Relaxed structures: YAlO3

Hydrostatic pressure was applied to YAlO3. The atoms and the lattice relaxed at each pressure.

YAlO3 (Pm-3m), at 5 GPa, relaxed in PBE (VASP):
{"group": "Pm-3m", "cell": {"a": 3.684}, "sites": [["Al", "1a", 0, 0, 0], ["O", "3d", 0, 0, 0.5], ["Y", "1b", 0.5, 0.5, 0.5]]}

YAlO3 (Pm-3m), at 10 GPa, relaxed in PBE (VASP):
{"group": "Pm-3m", "cell": {"a": 3.657}, "sites": [["Al", "1a", 0, 0, 0], ["O", "3d", 0, 0, 0.5], ["Y", "1b", 0.5, 0.5, 0.5]]}

YAlO3 (Pm-3m), at 15 GPa, relaxed in PBE (VASP):
{"group": "Pm-3m", "cell": {"a": 3.633}, "sites": [["Al", "1a", 0, 0, 0], ["O", "3d", 0, 0, 0.5], ["Y", "1b", 0.5, 0.5, 0.5]]}
